Relaxed structures: Al6N3P2As

In Al6N3P2As, one As atom in 4 was replaced by Sn or Te. All runs used one cell of 48 atoms, in which the atoms and the lattice relaxed.

Al6N3P2As (Pm), relaxed in r2SCAN+D3(BJ):
{"group": "Pm", "cell": {"a": 6.055, "b": 3.468, "c": 8.438, "beta": 91.82}, "sites": [["Al", "1a", 0.0405, 0, 0.0498], ["Al", "1a", 0.3681, 0, 0.6398], ["Al", "1a", 0.6282, 0, 0.3303], ["Al", "1b", 0.2128, 0.5, 0.3336], ["Al", "1b", 0.4377, 0.5, 0.9614], ["Al", "1b", 0.788, 0.5, 0.6896], ["As", "1a", 0.0271, 0, 0.7698], ["N", "1a", 0.3415, 0, 0.4122], ["N", "1b", 0.1804, 0.5, 0.1065], ["N", "1b", 0.4827, 0.5, 0.7271], ["P", "1a", 0.6493, 0, 0.0607], ["P", "1b", 0.8435, 0.5, 0.4192]]}

Sn substituting for As in Al6N3P2As (Pm), 1 in 4, relaxed in r2SCAN:
48
Lattice="-6.2235 -6.7796 -0.0266 -6.2235 6.7796 -0.0266 6.1835 0 -8.5107" pbc="T T T"
Al -3.514 -1.714 -8.259
Al -3.514 1.714 -8.259
Al 2.725 -1.666 -8.224
Al 2.725 1.666 -8.224
As 0.073 -3.053 -6.566
As -6.184 0 -6.605
Sn 0.34 0 -6.565
As 0.073 3.053 -6.566
N -3.425 -1.742 -6.264
N -3.425 1.742 -6.264
N -3.157 -5.057 -6.23
N -3.157 5.057 -6.23
Al -1.315 -4.948 -5.882
Al -1.315 4.948 -5.882
Al -1.653 -1.489 -5.73
Al -1.653 1.489 -5.73
Al -4.006 -3.458 -5.498
Al -4.078 0 -5.497
Al -4.006 3.458 -5.498
Al 2.518 0 -5.342
N -4.097 -3.418 -3.563
P -7.189 -1.709 -3.617
N -4.14 0 -3.561
P -7.189 1.709 -3.617
N -4.097 3.418 -3.563
P -0.979 -1.689 -3.536
P -0.979 1.689 -3.536
N 2.199 0 -3.426
Al -4.913 -1.727 -2.903
Al -2.366 0 -2.857
Al -4.913 1.727 -2.903
Al -4.889 -5.095 -2.836
Al -2.331 -3.395 -2.84
Al -8.485 0 -2.787
Al -2.331 3.395 -2.84
Al -4.889 5.095 -2.836
N -5.063 -1.726 -1
N -5.063 1.726 -1
N -5.093 -5.077 -0.898
N -5.093 5.077 -0.898
P -8.376 -3.401 -0.583
Al -5.893 0 -0.595
P -2.147 0 -0.58
P -8.376 3.401 -0.583
Al -5.979 -3.364 -0.46
P -8.33 0 -0.503
Al -5.979 3.364 -0.46
Al 0.238 0 -0.414

Sn substituting for As in Al6N3P2As (Pm), 1 in 4, relaxed in PBEsol:
48
Lattice="-6.229 -6.7608 -0.0208 -6.229 6.7608 -0.0208 6.1967 0 -8.4888" pbc="T T T"
Al -3.536 -1.703 -8.22
Al 2.702 -1.667 -8.186
Al -3.536 1.703 -8.22
Al 2.702 1.667 -8.186
As 0.101 -3.051 -6.565
As -6.2 0 -6.6
As 0.101 3.051 -6.565
Sn 0.345 0 -6.523
N -3.169 -5.044 -6.205
N -3.433 -1.72 -6.228
N -3.433 1.72 -6.228
N -3.169 5.044 -6.205
Al -1.321 -4.924 -5.872
Al -1.321 4.924 -5.872
Al -1.64 -1.526 -5.734
Al -1.64 1.526 -5.734
Al -3.996 -3.443 -5.466
Al -4.106 0 -5.478
Al -3.996 3.443 -5.466
Al 2.549 0 -5.314
P -7.179 -1.702 -3.596
N -4.131 0 -3.553
P -7.179 1.702 -3.596
N -4.093 -3.407 -3.543
P -0.962 -1.681 -3.531
P -0.962 1.681 -3.531
N -4.093 3.407 -3.543
N 2.216 0 -3.408
Al -4.901 -1.72 -2.895
Al -4.901 1.72 -2.895
Al -4.877 -5.083 -2.832
Al -2.324 -3.384 -2.817
Al -2.363 0 -2.83
Al -2.324 3.384 -2.817
Al -4.877 5.083 -2.832
Al -8.48 0 -2.741
N -5.065 -1.719 -0.995
N -5.065 1.719 -0.995
N -5.099 -5.064 -0.903
N -5.099 5.064 -0.903
Al -5.9 0 -0.599
P -2.16 0 -0.554
P -8.387 -3.39 -0.55
Al -5.988 -3.357 -0.487
Al 0.229 0 -0.451
P -8.387 3.39 -0.55
Al -5.988 3.357 -0.487
P -8.325 0 -0.45

Sn substituting for As in Al6N3P2As (Pm), 1 in 4, relaxed in r2SCAN+D3(BJ):
48
Lattice="-6.1991 -6.7488 -0.0267 -6.1991 6.7488 -0.0267 6.1588 0 -8.4734" pbc="T T T"
Al -3.507 -1.707 -8.221
Al 2.704 -1.656 -8.184
Al -3.507 1.707 -8.221
Al 2.704 1.656 -8.184
As -6.16 0 -6.581
As 0.075 -3.034 -6.54
Sn 0.346 0 -6.533
As 0.075 3.034 -6.54
N -3.145 -5.034 -6.202
N -3.416 -1.734 -6.236
N -3.416 1.734 -6.236
N -3.145 5.034 -6.202
Al -1.308 -4.922 -5.861
Al -1.308 4.922 -5.861
Al -1.647 -1.477 -5.708
Al -1.647 1.477 -5.708
Al -3.99 -3.443 -5.473
Al -4.064 0 -5.473
Al -3.99 3.443 -5.473
Al 2.518 0 -5.313
P -7.157 -1.701 -3.603
P -7.157 1.701 -3.603
N -4.08 -3.402 -3.548
P -0.969 -1.682 -3.522
N -4.124 0 -3.546
P -0.969 1.682 -3.522
N -4.08 3.402 -3.548
N 2.193 0 -3.407
Al -4.892 -1.719 -2.894
Al -4.892 1.719 -2.894
Al -4.868 -5.072 -2.826
Al -2.32 -3.379 -2.825
Al -8.448 0 -2.767
Al -2.355 0 -2.844
Al -2.32 3.379 -2.825
Al -4.868 5.072 -2.826
N -5.045 -1.719 -0.997
N -5.045 1.719 -0.997
N -5.074 -5.054 -0.896
N -5.074 5.054 -0.896
P -8.346 -3.387 -0.577
Al -5.872 0 -0.596
P -2.14 0 -0.575
P -8.346 3.387 -0.577
Al -5.959 -3.35 -0.464
P -8.294 0 -0.49
Al -5.959 3.35 -0.464
Al 0.234 0 -0.419

Te substituting for As in Al6N3P2As (Pm), 1 in 4, relaxed in r2SCAN:
48
Lattice="-6.1301 -6.9746 -0.0654 -6.1301 6.9746 -0.0654 6.0371 0 -8.4182" pbc="T T T"
Al -3.518 -1.749 -8.205
Al 2.645 -1.747 -8.165
Al -3.518 1.749 -8.205
Al 2.645 1.747 -8.165
As -6.075 0 -6.591
As 0.064 -3.481 -6.538
Te 0.039 0 -6.495
As 0.064 3.481 -6.538
N -3.236 -5.241 -6.222
N -3.293 -1.765 -6.21
N -3.293 1.765 -6.21
N -3.236 5.241 -6.222
Al -1.369 -5.224 -5.853
Al -1.369 5.224 -5.853
Al -1.486 -1.897 -5.768
Al -1.486 1.897 -5.768
Al -3.968 -3.519 -5.474
Al -3.968 0 -5.482
Al -3.968 3.519 -5.474
Al 2.348 0 -5.366
P -7.123 -1.745 -3.622
N -4.075 0 -3.552
P -7.123 1.745 -3.622
N -4.072 -3.502 -3.544
P -1 -1.744 -3.523
N 2.082 0 -3.464
P -1 1.744 -3.523
N -4.072 3.502 -3.544
Al -4.848 -5.234 -2.862
Al -4.853 -1.758 -2.894
Al -8.413 0 -2.878
Al -4.853 1.758 -2.894
Al -4.848 5.234 -2.862
Al -2.308 -3.499 -2.831
Al -2.319 0 -2.839
Al -2.308 3.499 -2.831
N -5.007 -1.743 -0.964
N -5.007 1.743 -0.964
N -5.016 -5.23 -0.943
N -5.016 5.23 -0.943
P -8.262 -3.475 -0.613
P -8.267 0 -0.595
Al -5.871 0 -0.649
P -2.129 0 -0.557
P -8.262 3.475 -0.613
Al -5.871 -3.486 -0.497
Al -5.871 3.486 -0.497
Al 0.26 0 -0.414

Te substituting for As in Al6N3P2As (Pm), 1 in 4, relaxed in PBEsol:
48
Lattice="-6.1238 -6.9647 -0.071 -6.1238 6.9647 -0.071 6.0228 0 -8.389" pbc="T T T"
Al -3.557 -1.745 -8.168
Al -3.557 1.745 -8.168
Al 2.6 -1.746 -8.126
Al 2.6 1.746 -8.126
As -6.058 0 -6.589
As 0.078 -3.474 -6.536
Te 0.046 0 -6.485
As 0.078 3.474 -6.536
N -3.247 -5.232 -6.201
N -3.306 -1.761 -6.183
N -3.306 1.761 -6.183
N -3.247 5.232 -6.201
Al -1.373 -5.214 -5.857
Al -1.373 5.214 -5.857
Al -1.489 -1.898 -5.764
Al -1.489 1.898 -5.764
Al -3.957 -3.515 -5.454
Al -3.954 0 -5.461
Al -3.957 3.515 -5.454
Al 2.356 0 -5.343
P -7.107 -1.742 -3.624
P -7.107 1.742 -3.624
N -4.068 -3.497 -3.532
P -0.988 -1.74 -3.514
N -4.073 0 -3.539
P -0.988 1.74 -3.514
N -4.068 3.497 -3.532
N 2.08 0 -3.447
Al -4.829 -5.229 -2.868
Al -4.836 -1.755 -2.9
Al -8.402 0 -2.864
Al -4.836 1.755 -2.9
Al -4.829 5.229 -2.868
Al -2.301 -3.494 -2.812
Al -2.316 0 -2.818
Al -2.301 3.494 -2.812
N -5.019 -5.223 -0.955
N -5.01 -1.741 -0.976
N -5.01 1.741 -0.976
N -5.019 5.223 -0.955
Al -5.876 0 -0.681
P -8.264 -3.468 -0.594
P -8.269 0 -0.575
P -8.264 3.468 -0.594
Al -5.872 -3.48 -0.533
P -2.136 0 -0.532
Al -5.872 3.48 -0.533
Al 0.254 0 -0.439

Te substituting for As in Al6N3P2As (Pm), 1 in 4, relaxed in r2SCAN+D3(BJ):
48
Lattice="-6.104 -6.9452 -0.0687 -6.104 6.9452 -0.0687 6.0065 0 -8.3781" pbc="T T T"
Al -3.518 -1.741 -8.166
Al -3.518 1.741 -8.166
Al 2.619 -1.74 -8.124
Al 2.619 1.74 -8.124
As -6.048 0 -6.569
As 0.067 -3.467 -6.514
Te 0.039 0 -6.469
As 0.067 3.467 -6.514
N -3.227 -5.218 -6.195
N -3.284 -1.757 -6.181
N -3.284 1.757 -6.181
N -3.227 5.218 -6.195
Al -1.365 -5.202 -5.832
Al -1.365 5.202 -5.832
Al -1.481 -1.89 -5.745
Al -1.481 1.89 -5.745
Al -3.952 -3.504 -5.45
Al -3.95 0 -5.459
Al -3.952 3.504 -5.45
Al 2.337 0 -5.34
P -7.09 -1.737 -3.612
P -7.09 1.737 -3.612
N -4.057 -3.487 -3.529
P -0.993 -1.736 -3.508
N -4.06 0 -3.537
P -0.993 1.736 -3.508
N -4.057 3.487 -3.529
N 2.071 0 -3.446
Al -4.826 -5.213 -2.856
Al -4.831 -1.751 -2.888
Al -8.377 0 -2.867
Al -4.831 1.751 -2.888
Al -4.826 5.213 -2.856
Al -2.297 -3.484 -2.817
Al -2.31 0 -2.824
Al -2.297 3.484 -2.817
N -4.989 -1.736 -0.966
N -4.989 1.736 -0.966
N -4.998 -5.208 -0.944
N -4.998 5.208 -0.944
Al -5.85 0 -0.657
P -8.229 -3.46 -0.609
P -8.235 0 -0.59
P -8.229 3.46 -0.609
Al -5.849 -3.471 -0.506
P -2.123 0 -0.55
Al -5.849 3.471 -0.506
Al 0.256 0 -0.419
